Be2ScWS3O3 (P1)

Be2ScWS3O3 was modelled from Mg2ScWO6 (P1) by replacing 50% of the O by S in an ordered pattern, then replacing Mg by Be.

How was it computed?
The geometry is from r2SCAN (500 eV cutoff). Values from the hybrid HSE06 and PBEsol follow a separate relaxation.

Computing times, on virtual CPUs of a shared AMD EPYC server
Method | k-points | One run
r2SCAN | 7×6×6 | 2.3 min on 1 CPU
PBEsol | 7×6×6 | 81 s on 1 CPU
r2SCAN+D3(BJ)-ATM | 7×6×6 | 77 s on 1 CPU
HSE06 | 7×6×6 | 92 s on 4 CPUs
One run is the wall time to compute the 10-atom cell from scratch, at fixed geometry with those k-points, plus any analysis of its bands, orbitals and charges, which differs between methods.

The cell's proportions changed by 26% as it relaxed. The formation energy's elemental references include the S8 molecule. HSE06 tends to make a metal's bands too wide and its moments too large, so a GGA is often nearer to measurement. The density of states is a broadened average over interpolated bands, and can be 20% or more from the value at the Fermi level itself. A review of the runs doubts the band gap and density of states, as a missing or small moment may come from starting with too little spin, or none.

Where are the atoms?
data_Be2ScWS3O3
_symmetry_space_group_name_H-M 'P1'
_symmetry_Int_Tables_number 1
_cell_length_a 5.459
_cell_length_b 5.482
_cell_length_c 5.678
_cell_angle_alpha 63.08
_cell_angle_beta 81.8
_cell_angle_gamma 61.99
loop_
_atom_site_label
_atom_site_fract_x
_atom_site_fract_y
_atom_site_fract_z
S1 0.3182 0.7619 0.8467
O1 0.3443 0.832 0.3032
O2 0.0101 0.3963 0.9019
O3 0.1338 0.3724 0.3847
S2 0.6384 0.1711 0.7504
S3 0.7752 0.0003 0.3188
Be1 0.1067 0.031 0.0553
Be2 0.3526 0.0285 0.445
Sc1 0.7488 0.6226 0.151
W1 0.198 0.5315 0.6128

What does the calculation predict?
Method | Formation energy (eV/atom) | Volume per atom (Å³) | Bulk modulus (GPa) | Density of states at E_F (states/eV per atom)
r2SCAN | −1.795 | 13.32 | n/a | 0.42
HSE06 | −1.668 | 13.20 | n/a | 0.31
PBEsol | −1.678 | 12.96 | 108 | 0.46

It has no band gap in r2SCAN. It has none in HSE06 either.

What is known of its stability?
At 0 K, r2SCAN finds no imaginary vibration at the zone centre.